Computed properties of BaAuTeF (P4/nmm)

BaAuTeF was built from BaCuSeF (P4/nmm) by replacing Se by Te, then replacing Cu by Au.

How was it computed?
VASP relaxed the cell in PBEsol, with PBE PAW potentials (F, Te, Ba_sv_GW, Au), a 520 eV cutoff, Gaussian smearing of 0.02 eV. That geometry also served for the hybrid PBE0 (VASP) and r2SCAN (GPAW). A copy was also relaxed with the machine-learned potential PET-MAD-S 1.6+D3(BJ).

Computing times, on virtual CPUs of a shared server
Method | k-points | One run
PBEsol (VASP) | 6×6×3 | not given
r2SCAN (GPAW) | 6×6×3 | 5.8 min on 2 CPUs
PBE0 (VASP) | 3×3×2 | not given
PET-MAD-S 1.6+D3(BJ) | n/a | under 1 s on 1 CPU
One run is the wall time to compute the 8-atom cell from scratch, at fixed geometry with those k-points, plus any analysis of its bands, orbitals and charges, which differs between methods.

A machine-learned potential finds that this structure, once disturbed, distorts and gains at least 28 meV per atom. Spin-orbit coupling is left out of the properties listed below, though the crystal holds Te.

Where are the atoms?
The crystal is tetragonal (P4/nmm). Its primitive cell in POSCAR format:
BaAuTeF
1.0
4.5251 0 0
0 4.5251 0
0 0 9.1067
F Au Te Ba
2 2 2 2
Direct
0 0 0.5
0.5 0.5 0.5
0.5 0.5 0
0 0 0
0 0.5 0.1865
0.5 0 0.8135
0 0.5 0.6531
0.5 0 0.3469

Ba has 4 F at 2.66 Å.

What is known of its stability?
At 0 K, PBEsol finds it unstable, with imaginary vibration at the zone centre (down to 37i cm⁻¹).

What does the calculation predict?
Band gap (eV): PBEsol gives 0.62, PBE0 gives 2.18, r2SCAN gives 0.87
Formation energy (eV/atom): PBEsol gives −1.902, PET-MAD-S 1.6+D3(BJ) gives −2.099
Volume per atom (Å³): PBEsol gives 23.31, PET-MAD-S 1.6+D3(BJ) gives 23.79
Harmonic-mean electron mass (m_e): PBEsol gives 0.347
Harmonic-mean hole mass (m_e): PBEsol gives 0.36
Highest TO phonon at Γ (cm⁻¹): PBEsol gives 226, PET-MAD-S 1.6+D3(BJ) gives 218

In PBEsol the gap is direct; the valence edge is mainly Te p and Au d; the conduction edge is mainly Au s.